Tetragonal Sc2Ge from first principles

Sc2Ge was built from Ti2Ge (P4/nmm) by replacing Ti by Sc.

How was it computed?
Structure relaxed by r2SCAN in a DFT program. Relaxed separately: the hybrid HSE06.

Computing times, on virtual CPUs of a shared AMD EPYC server
Method | k-points | One run
r2SCAN | 11×11×6 | 50 s on 1 CPU
r2SCAN+rVV10 | 11×11×6 | 26 s on 1 CPU
HSE06 | 9×9×5 | 43 s on 6 CPUs
HSE12s | 9×9×5 | 40 s on 6 CPUs
One run is the wall time to compute the 6-atom cell from scratch, at fixed geometry with those k-points, plus any analysis of its bands, orbitals and charges, which differs between methods.

The plasma energy is the unscreened one, from the bands' slopes on the Fermi surface, which was sampled on a fine grid of its own, and not on the k-mesh. It is not the plasmon's energy, which is shifted by transitions between bands. Among metals that have been measured, Drude fits to optical data mostly come within 10% of such values for simple and noble metals. They are up to about 40% lower for transition metals and their compounds, and lower still for strongly correlated ones. The mean over directions is a root mean square. The resistivity is only the part that phonons cause in a perfect, ordered crystal, by the Boltzmann equation with harmonic phonons and no thermal expansion. In tests, half of 74 compounds measured 1.1 to 2 times r2SCAN's value, or 1.2 to 2.1 times PBEsol's, in part from their defects. A quarter measured more, carbides often several times as much, and a few about a third less than was computed. The mean over directions is the inverse of the mean conductivity, and is near a polycrystal's value. HSE06 tends to make a metal's bands too wide and its moments too large, so a GGA is often nearer to measurement.

Where are the atoms?
The crystal is tetragonal (P4/nmm). Its primitive cell in POSCAR format:
Sc2Ge
1.0
4.0725 0 0
0 4.0725 0
0 0 7.4612
Sc Ge
4 2
Direct
0 0 0
0.5 0.5 0
0.5 0 0.3515
0 0.5 0.6485
0.5 0 0.7263
0 0.5 0.2737

What does the calculation predict?
Method | Formation energy (eV/atom) | Volume per atom (Å³) | Resistivity from phonons at 300 K (mean over directions), in μΩ cm | Drude plasma energy (mean over directions), in eV
r2SCAN | −0.785 | 20.62 | 62.5 | 2.22
HSE06 | −0.794 | 20.67 | n/a | n/a

It has no band gap in r2SCAN, and the states at the Fermi level are mainly Sc d. It has none in HSE06 or HSE12s either.

What is known of its stability?
At 0 K, r2SCAN finds no imaginary vibration in a supercell of 192 atoms.